Relaxed structures: Ir2Pt

In Ir2Pt, every Ir atom was replaced by Co, Ni or Cu. Each began in the structure of Ir2Pt, and the atoms and the lattice relaxed within its symmetry.

Ir2Pt (P-3m1), relaxed in PBEsol (VASP):
{"group": "P-3m1", "cell": {"a": 2.731, "c": 6.684}, "sites": [["Ir", "2d", "1/3", "2/3", 0.3394], ["Pt", "1a", 0, 0, 0]]}

Ir2Pt (P-3m1), relaxed in rMS-RPBEl (VASP):
{"group": "P-3m1", "cell": {"a": 2.726, "c": 6.671}, "sites": [["Ir", "2d", "1/3", "2/3", 0.3396], ["Pt", "1a", 0, 0, 0]]}

Co2Pt (P-3m1), spin-polarized, relaxed in PBEsol (VASP):
{"group": "P-3m1", "cell": {"a": 2.614, "c": 6.227}, "sites": [["Co", "2d", "1/3", "2/3", 0.3504], ["Pt", "1a", 0, 0, 0]]}

Co2Pt (P-3m1), spin-polarized, relaxed in rMS-RPBEl (VASP):
{"group": "P-3m1", "cell": {"a": 2.624, "c": 6.265}, "sites": [["Co", "2d", "1/3", "2/3", 0.3495], ["Pt", "1a", 0, 0, 0]]}

Ni2Pt (P-3m1), spin-polarized, relaxed in PBEsol (VASP):
{"group": "P-3m1", "cell": {"a": 2.625, "c": 6.172}, "sites": [["Ni", "2d", "1/3", "2/3", 0.3475], ["Pt", "1a", 0, 0, 0]]}

Ni2Pt (P-3m1), spin-polarized, relaxed in rMS-RPBEl (VASP):
{"group": "P-3m1", "cell": {"a": 2.63, "c": 6.214}, "sites": [["Ni", "2d", "1/3", "2/3", 0.3472], ["Pt", "1a", 0, 0, 0]]}

Cu2Pt (P-3m1), relaxed in PBEsol (VASP):
{"group": "P-3m1", "cell": {"a": 2.659, "c": 6.287}, "sites": [["Cu", "2d", "1/3", "2/3", 0.3445], ["Pt", "1a", 0, 0, 0]]}

Cu2Pt (P-3m1), relaxed in rMS-RPBEl (VASP):
{"group": "P-3m1", "cell": {"a": 2.661, "c": 6.314}, "sites": [["Cu", "2d", "1/3", "2/3", 0.3438], ["Pt", "1a", 0, 0, 0]]}

Cu2Pt (P-3m1), relaxed in LDA (SIESTA):
{"group": "P-3m1", "cell": {"a": 2.633, "c": 6.212}, "sites": [["Cu", "2d", "1/3", "2/3", 0.3448], ["Pt", "1a", 0, 0, 0]]}

Ni2Pt (P-3m1), held on the lattice of Ir2Pt, spin-polarized, relaxed in PBEsol (VASP):
{"group": "P-3m1", "cell": {"a": 2.731, "c": 6.684}, "sites": [["Ni", "2d", "1/3", "2/3", 0.3473], ["Pt", "1a", 0, 0, 0]]}

Ni2Pt (P-3m1), held on the lattice of Ir2Pt, spin-polarized, relaxed in rMS-RPBEl (VASP):
{"group": "P-3m1", "cell": {"a": 2.726, "c": 6.671}, "sites": [["Ni", "2d", "1/3", "2/3", 0.3449], ["Pt", "1a", 0, 0, 0]]}
